Relaxed structures: GeSiO4

In GeSiO4, every Ge atom was replaced by Ti, Zr or Hf. Each began in the structure of GeSiO4, and the atoms and the lattice relaxed within its symmetry.

HfSiO4 (P-3m1), unstable to distortion according to a learned potential, relaxed in PBE (Quantum ESPRESSO):
{"group": "P-3m1", "cell": {"a": 5.56, "c": 10.22}, "sites": [["Hf", "2d", "1/3", "2/3", 0.4009], ["O", "2d", "1/3", "2/3", 0.206], ["O", "3e", 0, 0.5, 0], ["O", "3f", 0, 0.5, 0.5], ["Si", "2d", "1/3", "2/3", 0.047]]}
